Relaxed structures: ZnCd3S4

One point defect at a time was put into ZnCd3S4: S vacancy (site 1 of 4); Zn-on-Cd antisite (site 1 of 3); S-on-Cd antisite (site 2 of 3). The perfect cell has 32 atoms. Its lattice was held, and the atoms relaxed.

ZnCd3S4 (Cm), relaxed in LDA (CP2K):
{"group": "Cm", "cell": {"a": 14.869, "b": 3.996, "c": 6.957, "beta": 117.68}, "sites": [["Cd", "2a", 0.0044, 0.5, 0.8369], ["Cd", "2a", 0.2514, 0.5, 0.4199], ["Cd", "2a", 0.4924, 0.5, 0.3282], ["S", "2a", 0.0623, 0.5, 0.2329], ["S", "2a", 0.0738, 0, 0.7353], ["S", "2a", 0.3018, 0.5, 0.1178], ["S", "2a", 0.3137, 0, 0.6655], ["Zn", "2a", 0.2501, 0, 0.9135]]}

A neutral S vacancy (site 1 of 4) in ZnCd3S4 (Cm), 32-atom cell, relaxed in r2SCAN (VASP):
31
Lattice="8.1174 0 0 -4.0587 -7.0663 0.0123 4.0587 0.0233 -13.3269" pbc="T T T"
Cd 4.143 -4.749 -13.266
Cd 8.034 -4.749 -13.266
S 6.088 -0.965 -10.853
S 10.147 -1.021 -10.816
S 4.087 -4.745 -10.718
S 8.09 -4.745 -10.718
Zn 6.088 -5.86 -9.971
Zn 2.029 -5.82 -9.997
Cd 4.102 -2.268 -9.927
Cd 8.075 -2.268 -9.927
S 2.029 -5.826 -7.673
S 6.088 -5.856 -7.624
S 4.21 -2.17 -7.393
S 7.967 -2.17 -7.393
Cd 0.017 -4.6 -6.78
Cd 4.042 -4.6 -6.78
Cd 2.029 -1.167 -6.698
Cd 6.088 -0.913 -6.033
S 0.049 -4.63 -4.201
S 4.01 -4.63 -4.201
S 2.029 -1.241 -4.069
Cd 2.029 -6.457 -3.71
Cd -2.029 -5.775 -3.318
Zn 0.403 -2.637 -3.215
Zn 3.656 -2.637 -3.215
S 2.029 -5.94 -1.083
S 0.003 -2.411 -0.973
S 4.056 -2.411 -0.973
S -2.029 -5.85 -0.809
Cd 2.029 -1.169 -0.048
Cd 6.088 -1.144 -0.034

A neutral S vacancy (site 1 of 4) in ZnCd3S4 (Cm), 32-atom cell, relaxed in PBEsol (Quantum ESPRESSO):
31
Lattice="8.0541 0 0 -4.027 -7.0044 0.0114 4.027 0.0215 -13.2212" pbc="T T T"
Cd 4.112 -4.713 -13.164
Cd 7.969 -4.713 -13.164
S 6.041 -0.961 -10.766
S 10.068 -1.019 -10.726
S 4.054 -4.703 -10.635
S 8.027 -4.703 -10.635
Zn 2.014 -5.765 -9.922
Zn 6.041 -5.807 -9.891
Cd 4.07 -2.251 -9.848
Cd 8.011 -2.251 -9.848
S 2.014 -5.778 -7.604
S 6.041 -5.804 -7.558
S 4.183 -2.151 -7.333
S 7.898 -2.151 -7.333
Cd 0.016 -4.561 -6.72
Cd 4.011 -4.561 -6.72
Cd 2.014 -1.161 -6.649
Cd 6.041 -0.899 -5.99
S 0.054 -4.603 -4.168
S 3.973 -4.603 -4.168
S 2.014 -1.22 -4.051
Cd 2.014 -6.39 -3.679
Cd -2.014 -5.728 -3.296
Zn 0.388 -2.601 -3.197
Zn 3.639 -2.601 -3.197
S 2.014 -5.892 -1.082
S 0.001 -2.392 -0.958
S 4.026 -2.392 -0.958
S -2.014 -5.8 -0.806
Cd 2.014 -1.164 -0.048
Cd 6.041 -1.137 -0.028

A neutral S vacancy (site 1 of 4) in ZnCd3S4 (Cm), 32-atom cell, relaxed in LDA (CP2K):
31
Lattice="7.9916 0 0 -3.9958 -6.9567 0.0129 3.9958 0.0244 -13.167" pbc="T T T"
Cd 4.08 -4.673 -13.104
Cd 7.907 -4.673 -13.104
S 9.99 -1.006 -10.679
S 5.994 -0.944 -10.724
S 4.022 -4.68 -10.585
S 7.965 -4.68 -10.585
Zn 1.998 -5.724 -9.88
Zn 5.994 -5.768 -9.849
Cd 4.042 -2.237 -9.808
Cd 7.945 -2.237 -9.808
S 1.998 -5.751 -7.578
S 5.994 -5.763 -7.537
S 4.158 -2.131 -7.303
S 7.83 -2.131 -7.303
Cd 0.018 -4.527 -6.69
Cd 3.978 -4.527 -6.69
Cd 1.998 -1.15 -6.619
Cd 5.994 -0.892 -5.949
S 0.065 -4.568 -4.15
S 3.931 -4.568 -4.15
S 1.998 -1.209 -4.036
Cd 1.998 -6.357 -3.653
Cd -1.998 -5.681 -3.284
Zn 0.381 -2.573 -3.189
Zn 3.614 -2.573 -3.189
S 1.998 -5.855 -1.075
S 0.002 -2.377 -0.964
S 3.993 -2.377 -0.964
S -1.998 -5.757 -0.804
Cd 1.998 -1.154 -0.047
Cd 5.994 -1.133 -0.024

A neutral Zn-on-Cd antisite (site 1 of 3) in ZnCd3S4 (Cm), 32-atom cell, relaxed in r2SCAN (VASP):
32
Lattice="8.1174 0 0 -4.0587 -7.0663 0.0123 4.0587 0.0233 -13.3269" pbc="T T T"
Cd 4.058 -4.659 -13.223
Cd 8.119 -4.659 -13.223
S 6.088 -1.039 -10.86
S 10.147 -1.05 -10.796
S 4.048 -4.801 -10.658
S 8.128 -4.801 -10.658
Zn 6.088 -5.893 -9.984
Zn 2.029 -5.928 -9.941
Cd 4.083 -2.316 -9.95
Cd 8.093 -2.316 -9.95
S 2.029 -6.041 -7.555
S 6.088 -5.909 -7.63
S 4.17 -2.263 -7.41
S 8.007 -2.263 -7.41
Cd 0.009 -4.707 -6.721
Cd 4.05 -4.707 -6.721
Cd 2.029 -1.16 -6.588
Zn 6.088 -1.169 -6.606
S 0.006 -4.577 -4.171
S 4.053 -4.577 -4.171
S 6.088 -1.276 -4.211
S 2.029 -1.278 -4.037
Cd 2.029 -5.899 -3.361
Zn -0.021 -2.358 -3.38
Zn 4.079 -2.358 -3.38
Cd -2.029 -5.86 -3.344
S -0.02 -2.379 -1.005
S 4.079 -2.379 -1.005
S -2.029 -5.856 -0.814
S 2.029 -5.863 -0.821
Cd 2.029 -1.192 -0.098
Cd 6.088 -1.179 -0.024

A neutral Zn-on-Cd antisite (site 1 of 3) in ZnCd3S4 (Cm), 32-atom cell, relaxed in PBEsol (Quantum ESPRESSO):
32
Lattice="8.0541 0 0 -4.027 -7.0044 0.0114 4.027 0.0215 -13.2212" pbc="T T T"
Cd 4.026 -4.62 -13.118
Cd 8.056 -4.62 -13.118
S 6.041 -1.035 -10.774
S 10.068 -1.046 -10.712
S 4.017 -4.759 -10.578
S 8.064 -4.759 -10.578
Zn 2.014 -5.873 -9.865
Zn 6.041 -5.842 -9.906
Cd 4.05 -2.299 -9.875
Cd 8.031 -2.299 -9.875
S 6.041 -5.856 -7.566
S 2.014 -5.987 -7.495
S 4.133 -2.245 -7.355
S 7.948 -2.245 -7.355
Cd 0.012 -4.667 -6.667
Cd 4.016 -4.667 -6.667
Cd 2.014 -1.152 -6.536
Zn 6.041 -1.163 -6.548
S 6.041 -1.264 -4.173
S 0.006 -4.54 -4.14
S 4.021 -4.54 -4.14
S 2.014 -1.266 -4.007
Zn -0.021 -2.334 -3.352
Zn 4.048 -2.334 -3.352
Cd -2.014 -5.811 -3.323
Cd 2.014 -5.848 -3.334
S -0.019 -2.356 -0.992
S 4.046 -2.356 -0.992
S -2.014 -5.803 -0.812
S 2.014 -5.81 -0.816
Cd 2.014 -1.18 -0.093
Cd 6.041 -1.168 -0.021

A neutral Zn-on-Cd antisite (site 1 of 3) in ZnCd3S4 (Cm), 32-atom cell, relaxed in LDA (CP2K):
32
Lattice="7.9916 0 0 -3.9958 -6.9567 0.0129 3.9958 0.0244 -13.167" pbc="T T T"
Cd 3.993 -4.581 -13.057
Cd 7.995 -4.581 -13.057
S 5.994 -1.022 -10.731
S 9.99 -1.033 -10.667
S 3.985 -4.737 -10.528
S 8.003 -4.737 -10.528
Zn 5.994 -5.802 -9.865
Zn 1.998 -5.835 -9.819
Cd 4.019 -2.286 -9.83
Cd 7.968 -2.286 -9.83
S 1.998 -5.956 -7.47
S 5.994 -5.815 -7.545
S 4.109 -2.224 -7.323
S 7.879 -2.224 -7.323
Cd 0.013 -4.634 -6.638
Cd 3.983 -4.634 -6.638
Zn 5.994 -1.15 -6.512
Cd 1.998 -1.141 -6.506
S 5.994 -1.258 -4.159
S 0.006 -4.498 -4.124
S 3.99 -4.498 -4.124
S 1.998 -1.263 -3.988
Cd -1.998 -5.77 -3.308
Cd 1.998 -5.804 -3.316
Zn -0.023 -2.313 -3.339
Zn 4.019 -2.313 -3.339
S -0.02 -2.34 -1.002
S 4.015 -2.34 -1.002
S -1.998 -5.763 -0.811
S 1.998 -5.769 -0.811
Cd 1.998 -1.173 -0.09
Cd 5.994 -1.161 -0.017

A neutral S-on-Cd antisite (site 2 of 3) in ZnCd3S4 (Cm), 32-atom cell, relaxed in r2SCAN (VASP):
32
Lattice="8.1174 0 0 -4.0587 -7.0663 0.0123 4.0587 0.0233 -13.3269" pbc="T T T"
Cd 8.111 -4.742 -13.311
Cd 4.053 -4.768 -13.191
S 8.111 -4.71 -10.782
S 6.063 -1.054 -10.792
S 10.16 -1.054 -10.792
S 4.053 -4.863 -10.621
Zn 1.942 -5.884 -10.063
Zn 6.163 -5.884 -10.063
Cd 4.053 -2.373 -10
Cd 8.111 -2.274 -9.835
S 1.616 -5.727 -7.678
S 6.489 -5.727 -7.678
S 8.111 -0.756 -7.663
S -0.006 -4.447 -7.471
S 4.053 -2.472 -7.44
Cd 4.053 -4.952 -6.709
Cd 2.085 -1.269 -6.417
Cd 6.021 -1.269 -6.417
S -0.006 -4.653 -4.164
S 4.053 -4.745 -4.176
S 2.026 -1.399 -3.933
S 6.079 -1.399 -3.933
Cd -1.949 -5.931 -3.313
Cd 1.937 -5.931 -3.313
Zn 4.053 -2.517 -3.339
Zn -0.006 -2.576 -3.232
S 4.053 -2.455 -0.979
S -0.006 -2.471 -0.881
S -2.025 -5.963 -0.78
S 2.013 -5.963 -0.78
Cd 2.034 -1.274 -0.019
Cd 6.071 -1.274 -0.019

A neutral S-on-Cd antisite (site 2 of 3) in ZnCd3S4 (Cm), 32-atom cell, relaxed in PBEsol (Quantum ESPRESSO):
32
Lattice="8.0541 0 0 -4.027 -7.0044 0.0114 4.027 0.0215 -13.2212" pbc="T T T"
Cd 8.048 -4.708 -13.197
Cd 4.021 -4.726 -13.083
S 8.048 -4.696 -10.688
S 6.024 -1.068 -10.706
S 10.072 -1.068 -10.706
S 4.021 -4.822 -10.54
Zn 1.941 -5.85 -9.983
Zn 6.101 -5.85 -9.983
Cd 4.021 -2.356 -9.913
Cd 8.048 -2.291 -9.751
S 1.628 -5.683 -7.611
S 6.414 -5.683 -7.611
S 8.048 -0.724 -7.635
S -0.006 -4.392 -7.411
S 4.021 -2.427 -7.377
Cd 4.021 -4.878 -6.642
Cd 2.069 -1.214 -6.371
Cd 5.973 -1.214 -6.371
S -0.006 -4.623 -4.166
S 4.021 -4.708 -4.13
S 2.009 -1.382 -3.906
S 6.033 -1.382 -3.906
Cd -1.929 -5.878 -3.281
Cd 1.917 -5.878 -3.281
Zn 4.021 -2.493 -3.312
Zn -0.006 -2.553 -3.231
S 4.021 -2.437 -0.965
S -0.006 -2.455 -0.887
S -2.007 -5.914 -0.772
S 1.995 -5.914 -0.772
Cd 2.014 -1.271 -0.015
Cd 6.028 -1.271 -0.015

A neutral S-on-Cd antisite (site 2 of 3) in ZnCd3S4 (Cm), 32-atom cell, relaxed in LDA (CP2K):
32
Lattice="7.9916 0 0 -3.9958 -6.9567 0.0129 3.9958 0.0244 -13.167" pbc="T T T"
Cd 3.99 -4.693 -13.011
S 7.986 -4.713 -10.66
S 5.995 -1.069 -10.651
S 9.977 -1.069 -10.651
S 3.99 -4.803 -10.483
Zn 1.929 -5.821 -9.923
Zn 6.051 -5.821 -9.923
Cd 3.99 -2.341 -9.879
Cd 7.986 -2.333 -9.689
S 1.618 -5.603 -7.579
S 6.361 -5.603 -7.579
S 7.986 -0.693 -7.625
S -0.006 -4.305 -7.386
S 3.99 -2.37 -7.352
Cd 3.99 -4.791 -6.602
Cd 2.041 -1.186 -6.336
Cd 5.939 -1.186 -6.336
S -0.006 -4.587 -4.193
S 3.99 -4.669 -4.103
S 1.991 -1.385 -3.883
S 5.989 -1.385 -3.883
Cd -1.902 -5.84 -3.274
Cd 1.89 -5.84 -3.274
Zn 3.99 -2.475 -3.294
Zn -0.006 -2.544 -3.223
S 3.99 -2.428 -0.97
S -0.006 -2.449 -0.897
S -1.982 -5.885 -0.776
S 1.97 -5.885 -0.776
Cd 3.99 -4.711 0.01
Cd 1.997 -1.272 -0.003
Cd 5.982 -1.272 -0.003
